Relaxed structures: Hf2Ti2C3N

Films of Hf2Ti2C3N with (11-20) faces were cut to different thicknesses. Each has the bulk's composition, and bare surfaces. Indices refer to the conventional cell of the ordered crystal (R-3m). The in-plane lattice was held at the bulk's, and all atoms relaxed.

The (11-20) surface of Hf2Ti2C3N (R-3m), 4.7 Å film, relaxed in r2SCAN:
24
Lattice="10.4672 0.0026 0 -0.9566 5.3928 0 0 0 16.1417" pbc="T T F"
C 5.234 0.001 6.45
C 2.192 1.16 6.491
Hf 6.238 2.046 6.524
Hf 3.272 3.349 6.524
C 7.318 4.235 6.491
Ti 9.15 0.737 6.703
N -0.478 2.696 6.67
Ti 0.36 4.658 6.703
N 0 0 8.071
Hf 3.745 0.633 8.071
C 7.672 1.443 8.071
Ti 0.913 1.99 8.071
C 4.755 2.698 8.071
Ti 8.598 3.406 8.071
C 1.838 3.952 8.071
Hf 5.765 4.762 8.071
Ti 9.15 0.737 9.438
Ti 0.36 4.658 9.438
N -0.478 2.696 9.472
Hf 6.238 2.046 9.618
Hf 3.272 3.349 9.618
C 5.234 0.001 9.692
C 2.192 1.16 9.651
C 7.318 4.235 9.651

The (11-20) surface of Hf2Ti2C3N (R-3m), 6.3 Å film, relaxed in r2SCAN:
32
Lattice="10.4672 0.0026 0 -0.9566 5.3928 0 0 0 17.7125" pbc="T T F"
C 5.234 0.001 6.464
Hf 6.23 2.029 6.516
Hf 3.28 3.367 6.516
C 2.161 1.231 6.556
C 7.35 4.165 6.556
Ti 9.129 0.682 6.786
N -0.478 2.696 6.751
Ti 0.382 4.713 6.786
Ti 0.929 2.006 7.916
C 4.755 2.698 7.929
Ti 8.582 3.39 7.916
Hf 3.77 0.649 7.963
C 7.68 1.403 7.966
C 1.831 3.992 7.966
Hf 5.74 4.746 7.963
N 0 0 8.055
C 2.309 1.296 9.746
Hf 6.218 2.05 9.749
N -0.478 2.696 9.658
Hf 3.292 3.345 9.749
C 7.202 4.099 9.746
C 5.234 0.001 9.783
Ti 9.06 0.693 9.797
Ti 0.45 4.702 9.797
Ti 0.86 2.017 10.927
Ti 8.65 3.379 10.927
N 0 0 10.961
Hf 3.759 0.67 11.197
C 7.828 1.468 11.156
C 4.755 2.698 11.248
C 1.682 3.927 11.156
Hf 5.752 4.725 11.197

The (11-20) surface of Hf2Ti2C3N (R-3m), 7.9 Å film, relaxed in r2SCAN:
40
Lattice="10.4672 0.0026 0 -0.9566 5.3928 0 0 0 19.2833" pbc="T T F"
C 5.234 0.001 6.393
C 2.101 1.185 6.516
Hf 6.256 2.023 6.485
Hf 3.255 3.372 6.485
C 7.409 4.211 6.516
Ti 9.18 0.721 6.794
N -0.478 2.696 6.765
Ti 0.331 4.674 6.794
C 4.755 2.698 7.894
Hf 3.759 0.649 7.98
C 7.691 1.412 8.003
Ti 0.941 1.999 8.043
Ti 8.57 3.396 8.043
C 1.819 3.983 8.003
Hf 5.752 4.746 7.98
N 0 0 8.15
C 5.234 0.001 9.642
Ti 9.083 0.703 9.642
C 2.293 1.293 9.642
Hf 6.223 2.05 9.642
N -0.478 2.696 9.642
Hf 3.287 3.345 9.642
C 7.217 4.103 9.642
Ti 0.428 4.692 9.642
N 0 0 11.133
Ti 0.941 1.999 11.241
Ti 8.57 3.396 11.241
Hf 3.759 0.649 11.304
C 7.691 1.412 11.28
C 1.819 3.983 11.28
Hf 5.752 4.746 11.304
C 4.755 2.698 11.389
Ti 9.18 0.721 12.49
N -0.478 2.696 12.519
Ti 0.331 4.674 12.49
C 2.101 1.185 12.767
Hf 6.256 2.023 12.798
Hf 3.255 3.372 12.798
C 7.409 4.211 12.767
C 5.234 0.001 12.89
